V3CrO4F4 (Ama2)

The starting structure is that of VOF (Ama2), with the V on one of its sites replaced by Cr.

Method
VASP relaxed the atoms and the lattice in PBE+U, with PBE PAW potentials (O, F, V_pv, Cr_pv), a 520 eV cutoff, Gaussian smearing of 0.05 eV, U = 3.25 eV on V d, U = 3.7 eV on Cr d and 2×5×5 k-points along the computed cell's own vectors. r2SCAN was run once at that geometry, with no U, from the same starting spins. Its potential for Cr has the 3p shell in the core. The spins are collinear and spin–orbit coupling is left out, so no moment has an orbital part. An atom's moment is the part within a sphere round it, so the atoms' moments needn't add up to the cell's. In a test, such moments on V to Ni lay typically 0.2 to 0.4 μB from measured ordered moments. In a test, a search of spin orders like the one below ended with antiparallel spins for three in four known antiferromagnets, and with parallel ones for seven in eight ferromagnets.

Computing times, on virtual CPUs of a shared Intel Xeon server
Method | k-points | Work | Runs | Total CPU time
PBE+U (VASP) | 2×5×5 | 1 cell of 24 atoms, relaxed | 4 | 5.7 h
r2SCAN (VASP) | 2×5×5 | 1 cell of 24 atoms, fixed geometry | 1 | 3.1 h
A total includes any relaxation, mostly from another method's geometry, and further runs for band edges, spin states, other properties or references, whose cells and meshes can differ.

The PBE+U formation energy is against the pure elements, each relaxed by the same method but with no U on V or Cr. It includes the fitted corrections of Wang et al. (2021) that the Materials Project uses: −0.687 eV for each O, −0.462 eV for each F, −1.700 eV for each V and −1.999 eV for each Cr. In a test on known compounds, such values lay typically 0.05 eV per atom from measured enthalpies, and over 0.18 in one case of ten. It doesn't show whether the crystal is stable against other compounds.

Structure
The crystal is orthorhombic, Ama2 (No. 40), with a = 12.416 Å, b = 6.677 Å, c = 6.654 Å. These and the sites are of the conventional cell, and the computed one has 24 atoms.

Element | Site | Position | Spin moment in PBE+U (μB) | Spin moment in r2SCAN (μB)
O | 8c | 0.1251, 0.3196, 0.4997 | −0.08 | −0.08
O | 4b | 1/4, 0.0053, 0.6827 | −0.07 | −0.08
O | 4a | 0, 0, 0.3189 | −0.06 | −0.07
F | 8c | 0.1268, 0.2082, 0.9979 | 0.00 | 0.01
F | 4a | 0, 0, 0.7092 | 0.01 | 0.02
F | 4b | 1/4, 0.0193, 0.2889 | 0.01 | 0.02
V | 4a | 0, 0, 0.0291 | 1.95 | 1.93
V | 8c | 0.1255, 0.0308, 0.5010 | 1.95 | 1.93
Cr | 4b | 1/4, 0.4954, 0.4737 | 3.02 | 3.00

Results
Property | Method and value
Net spin moment of the 24-atom cell | PBE+U gives 18.00 μB, r2SCAN gives 18.01 μB
Formation energy | PBE+U gives −2.800 eV/atom
Volume | PBE+U gives 11.49 Å³ per atom

In PBE+U the state given has parallel spins, and a gap at the computed k-points. Its spins started with sizes of 3 μB on V and 4 μB on Cr. The crystal was first relaxed from a start with parallel spins, and two other patterns of signs were then tried at that geometry. The first state is the one given. The nearest other had antiparallel spins that don't cancel, with a net moment of 2.00 μB for this cell, and lay 35 meV per atom of Cr or V above it. An order that wasn't tried may lie lower. The relaxation kept the symmetry of the atoms and their starting spins. Any distortions of under 0.02 Å were then averaged out.